Relaxed structures: Cu6TaNbSe8

The amount of As in Cu6TaNbSe8 was varied, by putting it in place of one Se atom (next to 3 Cu and 1 Nb) in cells of 64 and 16 atoms. In each cell the atoms and the lattice relaxed.

Cu6TaNbSe8 (F-43m), relaxed in r2SCAN (our DFT code):
{"group": "F-43m", "cell": {"a": 11.329}, "sites": [["Cu", "24f", 0, 0, 0.2503], ["Nb", "4b", 0, 0, 0.5], ["Se", "16e", 0.1245, 0.1245, 0.1245], ["Se", "16e", 0.1247, 0.1247, 0.6247], ["Ta", "4a", 0, 0, 0]]}

Cu6TaNbSe8 (F-43m), relaxed in PBEsol (our DFT code):
{"group": "F-43m", "cell": {"a": 11.183}, "sites": [["Cu", "24f", 0, 0, 0.2502], ["Nb", "4b", 0, 0, 0.5], ["Se", "16e", 0.1261, 0.1261, 0.1261], ["Se", "16e", 0.1261, 0.1261, 0.6261], ["Ta", "4a", 0, 0, 0]]}

Cu6TaNbSe8 (F-43m), relaxed in optPBE-vdW (VASP):
{"group": "F-43m", "cell": {"a": 11.463}, "sites": [["Cu", "24f", 0, 0, 0.2504], ["Nb", "4b", 0, 0, 0.5], ["Se", "16e", 0.1249, 0.1249, 0.1249], ["Se", "16e", 0.125, 0.125, 0.625], ["Ta", "4a", 0, 0, 0]]}

Cu6TaNbSe8 (F-43m), relaxed in r2SCAN+rVV10+SOC (our DFT code):
{"group": "F-43m", "cell": {"a": 11.223}, "sites": [["Cu", "24f", 0, 0, 0.2502], ["Nb", "4b", 0, 0, 0.5], ["Se", "16e", 0.1258, 0.1258, 0.1258], ["Se", "16e", 0.126, 0.126, 0.626], ["Ta", "4a", 0, 0, 0]]}

Cu6TaNbSe8 (F-43m), relaxed in HSE06 (our DFT code):
{"group": "F-43m", "cell": {"a": 11.489}, "sites": [["Cu", "24f", 0, 0, 0.2505], ["Nb", "4b", 0, 0, 0.5], ["Se", "16e", 0.1221, 0.1221, 0.6221], ["Se", "16e", 0.1221, 0.1221, 0.1221], ["Ta", "4a", 0, 0, 0]]}

Cu6TaNbSe8 (F-43m), relaxed in vdW-DF (SIESTA):
{"group": "F-43m", "cell": {"a": 11.811}, "sites": [["Cu", "24f", 0, 0, 0.2506], ["Nb", "4b", 0, 0, 0.5], ["Se", "16e", 0.1226, 0.1226, 0.1226], ["Se", "16e", 0.1231, 0.1231, 0.6231], ["Ta", "4a", 0, 0, 0]]}

As substituting for Se (next to 3 Cu and 1 Nb) in Cu6TaNbSe8 (F-43m), 3.12% As, relaxed in r2SCAN (our DFT code):
{"group": "R3m", "cell": {"a": 16.023, "c": 19.629}, "sites": [["As", "3a", 0, 0, 0.6255], ["Cu", "9b", 0.0831, 0.1661, 0.4164], ["Cu", "9b", 0.0834, 0.1667, 0.9164], ["Cu", "9b", 0.1641, 0.082, 0.5846], ["Cu", "9b", 0.1669, 0.0834, "1/12"], ["Cu", "18c", 0.0001, 0.25, 0.7502], ["Cu", "18c", 0.0834, 0.4165, 0.9166], ["Nb", "3a", 0, 0, 0.5002], ["Nb", "9b", 0.0001, 0.5001, 0.4999], ["Se", "3a", 0, 0, 0.1243], ["Se", "9b", 0.0001, 0.5001, 0.1243], ["Se", "9b", 0.0003, 0.5001, 0.6245], ["Se", "9b", 0.0835, 0.1669, 0.7917], ["Se", "9b", 0.0837, 0.1674, 0.2915], ["Se", "9b", 0.1659, 0.083, 0.9584], ["Se", "9b", 0.1669, 0.0834, 0.4582], ["Se", "18c", 0.0837, 0.4165, 0.7917], ["Se", "18c", 0.084, 0.4163, 0.292], ["Ta", "3a", 0, 0, 0.9999], ["Ta", "9b", 0.0003, 0.5001, 0]]}

As substituting for Se (next to 3 Cu and 1 Nb) in Cu6TaNbSe8 (F-43m), 3.12% As, relaxed in PBEsol (our DFT code):
{"group": "R3m", "cell": {"a": 15.816, "c": 19.367}, "sites": [["As", "3a", 0, 0, 0.6274], ["Cu", "9b", 0.0831, 0.1661, 0.4165], ["Cu", "9b", 0.0833, 0.1666, 0.9163], ["Cu", "9b", 0.1646, 0.0823, 0.5844], ["Cu", "9b", 0.1668, 0.0834, 0.0833], ["Cu", "18c", 0.0833, 0.4166, 0.4169], ["Cu", "18c", 0.0834, 0.4166, 0.9166], ["Nb", "3a", 0, 0, 0.5002], ["Nb", "9b", 0.0002, 0.5001, 0.4998], ["Se", "3a", 0, 0, 0.1259], ["Se", "9b", 0.0002, 0.5001, 0.126], ["Se", "9b", 0.0004, 0.5002, 0.626], ["Se", "9b", 0.0825, 0.165, 0.791], ["Se", "9b", 0.0826, 0.1652, 0.291], ["Se", "9b", 0.1681, 0.084, 0.9578], ["Se", "9b", 0.1687, 0.0844, 0.4578], ["Se", "18c", 0.0011, 0.2504, 0.6248], ["Se", "18c", 0.0014, 0.2506, 0.1245], ["Ta", "3a", 0, 0, 0.9998], ["Ta", "9b", 0.0003, 0.5002, 0.0001]]}

As substituting for Se (next to 3 Cu and 1 Nb) in Cu6TaNbSe8 (F-43m), 3.12% As, relaxed in optPBE-vdW (VASP):
{"group": "R3m", "cell": {"a": 16.211, "c": 19.859}, "sites": [["As", "3a", 0, 0, 0.6261], ["Cu", "9b", 0.0829, 0.1659, 0.4166], ["Cu", "9b", 0.0834, 0.1668, 0.9163], ["Cu", "9b", 0.1638, 0.0819, 0.5845], ["Cu", "9b", 0.167, 0.0835, 0.0833], ["Cu", "18c", 0.0002, 0.2502, 0.7503], ["Cu", "18c", 0.0835, 0.4165, 0.9165], ["Nb", "3a", 0, 0, 0.5002], ["Nb", "9b", 0.0001, 0.5, 0.4998], ["Se", "3a", 0, 0, 0.1247], ["Se", "9b", 0.0002, 0.5001, 0.1248], ["Se", "9b", 0.0003, 0.5001, 0.6248], ["Se", "9b", 0.0833, 0.1667, 0.7915], ["Se", "9b", 0.0834, 0.1668, 0.2915], ["Se", "9b", 0.1665, 0.0832, 0.9582], ["Se", "9b", 0.1673, 0.0836, 0.4581], ["Se", "18c", 0.0835, 0.4167, 0.7916], ["Se", "18c", 0.0838, 0.4166, 0.2918], ["Ta", "3a", 0, 0, 0.9998], ["Ta", "9b", 0.0003, 0.5002, 0.0001]]}

As substituting for Se (next to 3 Cu and 1 Nb) in Cu6TaNbSe8 (F-43m), 12.5% As, relaxed in r2SCAN (our DFT code):
{"group": "R3m", "cell": {"a": 7.966, "c": 19.805}, "sites": [["As", "3a", 0, 0, 0.6243], ["Cu", "9b", 0.0027, 0.5013, 0.2502], ["Cu", "9b", 0.1671, 0.3342, 0.083], ["Nb", "3a", 0, 0, 0.4993], ["Se", "3a", 0, 0, 0.1241], ["Se", "9b", 0.0008, 0.5004, 0.6257], ["Se", "9b", 0.1676, 0.3353, 0.4582], ["Ta", "3a", 0, 0, 0.0011]]}

As substituting for Se (next to 3 Cu and 1 Nb) in Cu6TaNbSe8 (F-43m), 12.5% As, relaxed in PBEsol (our DFT code):
{"group": "R3m", "cell": {"a": 7.854, "c": 19.55}, "sites": [["As", "3a", 0, 0, 0.6262], ["Cu", "9b", 0.0011, 0.5005, 0.2499], ["Cu", "9b", 0.1672, 0.3343, 0.083], ["Nb", "3a", 0, 0, 0.4993], ["Se", "3a", 0, 0, 0.1258], ["Se", "9b", 0.1688, 0.3375, 0.9585], ["Se", "9b", 0.1699, 0.3397, 0.4577], ["Ta", "3a", 0, 0, 0.0012]]}

As substituting for Se (next to 3 Cu and 1 Nb) in Cu6TaNbSe8 (F-43m), 12.5% As, relaxed in optPBE-vdW (VASP):
{"group": "R3m", "cell": {"a": 8.06, "c": 20.045}, "sites": [["As", "3a", 0, 0, 0.625], ["Cu", "9b", 0.0032, 0.5016, 0.2501], ["Cu", "9b", 0.1673, 0.3346, 0.0831], ["Nb", "3a", 0, 0, 0.4993], ["Se", "3a", 0, 0, 0.1244], ["Se", "9b", 0.1668, 0.3336, 0.9589], ["Se", "9b", 0.168, 0.3361, 0.4581], ["Ta", "3a", 0, 0, 0.0011]]}

As substituting for Se (next to 3 Cu and 1 Nb) in Cu6TaNbSe8 (F-43m), 12.5% As, relaxed in r2SCAN+rVV10+SOC (our DFT code):
{"group": "R3m", "cell": {"a": 7.887, "c": 19.625}, "sites": [["As", "3a", 0, 0, 0.6257], ["Cu", "9b", 0.0018, 0.5009, 0.2502], ["Cu", "9b", 0.167, 0.3341, 0.0829], ["Nb", "3a", 0, 0, 0.4993], ["Se", "3a", 0, 0, 0.1255], ["Se", "9b", 0.1682, 0.3364, 0.9586], ["Se", "9b", 0.1696, 0.3392, 0.4578], ["Ta", "3a", 0, 0, 0.0013]]}

As substituting for Se (next to 3 Cu and 1 Nb) in Cu6TaNbSe8 (F-43m), 12.5% As, relaxed in HSE06 (VASP):
{"group": "R3m", "cell": {"a": 8.058, "c": 20.062}, "sites": [["As", "3a", 0, 0, 0.622], ["Cu", "9b", 0.0015, 0.5007, 0.2498], ["Cu", "9b", 0.1672, 0.3345, 0.0831], ["Nb", "3a", 0, 0, 0.4994], ["Se", "3a", 0, 0, 0.1217], ["Se", "9b", 0.0042, 0.5021, 0.1258], ["Se", "9b", 0.0062, 0.5031, 0.6266], ["Ta", "3a", 0, 0, 0.001]]}

As substituting for Se (next to 3 Cu and 1 Nb) in Cu6TaNbSe8 (F-43m), 12.5% As, relaxed in vdW-DF (SIESTA):
{"group": "R3m", "cell": {"a": 8.314, "c": 20.627}, "sites": [["As", "3a", 0, 0, 0.6228], ["Cu", "9b", 0.006, 0.503, 0.2501], ["Cu", "9b", 0.1675, 0.335, 0.0832], ["Nb", "3a", 0, 0, 0.4994], ["Se", "3a", 0, 0, 0.122], ["Se", "9b", 0.0023, 0.5012, 0.1255], ["Se", "9b", 0.0065, 0.5032, 0.6262], ["Ta", "3a", 0, 0, 0.0009]]}
